Crystal record: Eu3Bi2 (R-3c)

Eu3Bi2 was derived from Sr3Bi2 (R-3; itself a constructed crystal) by relaxing it anew from a structure of space group R-3c, then replacing Sr by Eu.

How was it computed?
Structure relaxed by PBEsol in our DFT code. Relaxed separately: the machine-learned potential MACE-MPA-0 and r2SCAN (VASP).

Computing times, on virtual CPUs of a shared AMD EPYC server
Method | k-points | One run
PBEsol (our DFT code) | 4×4×4 | 1.8 min on 1 CPU
TASK (VASP) | 4×4×4 | not given
r2SCAN (VASP) | 4×4×4 | not given
HSE06 (VASP) | 4×4×4 | not given
MACE-MPA-0 | n/a | under 1 s on 1 CPU
One run is the wall time to compute the 10-atom cell from scratch, at fixed geometry with those k-points, plus any analysis of its bands, orbitals and charges, which differs between methods. HSE06 (VASP) takes its exact exchange from every second k-point along each axis.

Spin-orbit coupling is left out of the properties listed below, though the crystal holds Bi. PBEsol: Without U the 4f levels lie too near the Fermi level. r2SCAN: Without U the 4f levels lie too near the Fermi level. Bulk Eu3Bi2 was computed with parallel spins. At its relaxed geometry under PBEsol, the lower of two antiparallel starts ends within 15 meV per magnetic atom, so the true order is left open.

Where are the atoms?
The crystal is trigonal (R-3c). Its primitive cell in extended XYZ format, in Å:
10
Lattice="4.1595 2.4015 6.8466 -4.1595 2.4015 6.8466 0 -4.8029 6.8466" pbc="T T T"
Eu -1.792 -2.401 8.558
Eu 1.792 2.401 11.981
Eu 2.976 -0.351 8.558
Eu -2.976 0.351 11.981
Eu -1.184 2.752 8.558
Eu 1.184 -2.752 11.981
Bi 0 0 13.114
Bi 0 0 7.426
Bi 0 0 17.696
Bi 0 0 2.844

What does the calculation predict?
Method | Band gap (eV) | Formation energy (eV/atom) | Spin moment per atom (μB) | Volume per atom (Å³)
PBEsol | 0.00 | −0.736 | 4.20 | 41.03
MACE-MPA-0 | n/a | −0.708 | n/a | 44.35
r2SCAN | 0.17 | n/a | 4.20 | 43.30

It has no band gap in PBEsol, and the states at the Fermi level are mainly Eu f.

What is known of its stability?
At 0 K, PBEsol finds no imaginary vibration at the zone centre, though MACE-MPA-0 finds a vibration that is very soft or unstable.